SnGe4Te5 (Cm)

The starting structure is that of GeTe (R3m), with 1/5 of the Ge replaced by Sn in one ordered arrangement.

PBEsol: plane-wave DFT (GPAW), gave the structure
HSEsol: hybrid DFT (VASP), at the PBEsol geometry
SevenNet-l3i5: machine-learned potential, relaxed for itself

Computing times, on virtual CPUs of a shared server
Method | k-points | One run
PBEsol (GPAW) | 7×7×2 | 3.7 min on 4 CPUs
GLLB-SC (GPAW) | 7×7×2 | 5.3 min on 2 CPUs
HSEsol (VASP) | 4×4×1 | not given
SevenNet-l3i5 | n/a | under 1 s on 1 CPU
One run is the wall time to compute the 10-atom cell from scratch, at fixed geometry with those k-points, plus any analysis of its bands, orbitals and charges, which differs between methods.

The HSEsol k-mesh misses a band edge, which was reached by a step of 0.12 eV along the PBEsol bands. Spin-orbit coupling is left out of the properties listed below, though the crystal holds Te.

data_SnGe4Te5
_symmetry_space_group_name_H-M 'Cm'
_symmetry_Int_Tables_number 8
_cell_length_a 7.419
_cell_length_b 4.206
_cell_length_c 17.428
_cell_angle_alpha 90
_cell_angle_beta 97.43
_cell_angle_gamma 90
loop_
_atom_site_label
_atom_site_fract_x
_atom_site_fract_y
_atom_site_fract_z
Ge1 0.0017 0 0.0086
Ge2 0.4042 0 0.2028
Ge3 0.8028 0 0.3974
Ge4 0.197 0 0.5918
Sn1 0.5918 0 0.8003
Te1 0.6729 0 0.1008
Te2 0.0719 0 0.2955
Te3 0.4696 0 0.4904
Te4 0.8668 0 0.6843
Te5 0.2744 0 0.9072

Sn has 6 Te at 3.01 to 3.23 Å; Ge has 6 Te at 2.84 to 3.13 Å.

At 0 K, SevenNet-l3i5 finds no imaginary vibration in a supercell of 40 atoms.

Band gap (eV): PBEsol gives 0.29, HSEsol gives 0.47
Formation energy (eV/atom): PBEsol gives −0.135, SevenNet-l3i5 gives −0.133
Volume per atom (Å³): PBEsol gives 26.97, SevenNet-l3i5 gives 29.44
Bulk modulus (GPa): SevenNet-l3i5 gives 29

The PBEsol gap is so narrow that the bands may be crossed or inverted.